Relaxed structures: Hf2MoIn

Films of Hf2MoIn with (110) faces were cut to different thicknesses. Each has the bulk's composition, and bare surfaces. The in-plane lattice was held at the bulk's, and all atoms relaxed.

The (110) surface of Hf2MoIn (P4/mmm), 4.8 Å film, relaxed in r2SCAN (VASP):
8
Lattice="6.6993 0 0 0 4.8746 0 0 0 15.4128" pbc="T T F"
In 3.35 0 6.325
Mo 0 0 6.592
Hf 1.478 2.437 6.587
Hf 5.221 2.437 6.587
Hf 1.478 0 8.826
Hf 5.221 0 8.826
Mo 0 2.437 8.821
In 3.35 2.437 9.088

The (110) surface of Hf2MoIn (P4/mmm), 4.8 Å film, relaxed in PBEsol (Quantum ESPRESSO):
8
Lattice="6.6616 0 0 0 4.8309 0 0 0 15.4128" pbc="T T F"
In 3.331 0 6.341
Mo 0 0 6.643
Hf 1.477 2.415 6.58
Hf 5.184 2.415 6.58
Hf 1.477 0 8.833
Hf 5.184 0 8.833
Mo 0 2.415 8.769
In 3.331 2.415 9.072

The (110) surface of Hf2MoIn (P4/mmm), 7.2 Å film, relaxed in r2SCAN (VASP):
12
Lattice="6.6993 0 0 0 4.8746 0 0 0 17.8257" pbc="T T F"
In 3.35 0 6.272
Mo 0 0 6.596
Hf 1.495 2.437 6.556
Hf 5.204 2.437 6.556
Hf 1.531 0 8.913
Hf 5.169 0 8.913
Mo 0 2.437 8.913
In 3.35 2.437 8.913
Mo 0 0 11.23
Hf 1.495 2.437 11.269
Hf 5.204 2.437 11.269
In 3.35 0 11.553

The (110) surface of Hf2MoIn (P4/mmm), 7.2 Å film, relaxed in PBEsol (Quantum ESPRESSO):
12
Lattice="6.6616 0 0 0 4.8309 0 0 0 17.8257" pbc="T T F"
In 3.331 0 6.292
Mo 0 0 6.643
Hf 1.481 2.415 6.563
Hf 5.18 2.415 6.563
Hf 1.527 0 8.913
Hf 5.135 0 8.913
Mo 0 2.415 8.913
In 3.331 2.415 8.913
Mo 0 0 11.182
Hf 1.481 2.415 11.262
Hf 5.18 2.415 11.262
In 3.331 0 11.533

The (110) surface of Hf2MoIn (P4/mmm), 9.7 Å film, relaxed in r2SCAN (VASP):
16
Lattice="6.6993 0 0 0 4.8746 0 0 0 20.2385" pbc="T T F"
In 3.35 0 6.242
Hf 1.493 2.437 6.531
Hf 5.206 2.437 6.531
Mo 0 0 6.569
Hf 1.51 0 8.85
Hf 5.189 0 8.85
Mo 0 2.437 8.928
In 3.35 2.437 8.951
Mo 0 0 11.31
In 3.35 0 11.288
Hf 1.51 2.437 11.388
Hf 5.189 2.437 11.388
Hf 1.493 0 13.708
Hf 5.206 0 13.708
Mo 0 2.437 13.669
In 3.35 2.437 13.996

The (110) surface of Hf2MoIn (P4/mmm), 9.7 Å film, relaxed in PBEsol (Quantum ESPRESSO):
16
Lattice="6.6616 0 0 0 4.8309 0 0 0 20.2385" pbc="T T F"
In 3.331 0 6.276
Mo 0 0 6.632
Hf 1.478 2.415 6.553
Hf 5.183 2.415 6.553
Hf 1.508 0 8.869
Hf 5.154 0 8.869
Mo 0 2.415 8.936
In 3.331 2.415 8.949
Mo 0 0 11.303
In 3.331 0 11.289
Hf 1.508 2.415 11.37
Hf 5.154 2.415 11.37
Mo 0 2.415 13.606
Hf 1.478 0 13.685
Hf 5.183 0 13.685
In 3.331 2.415 13.962
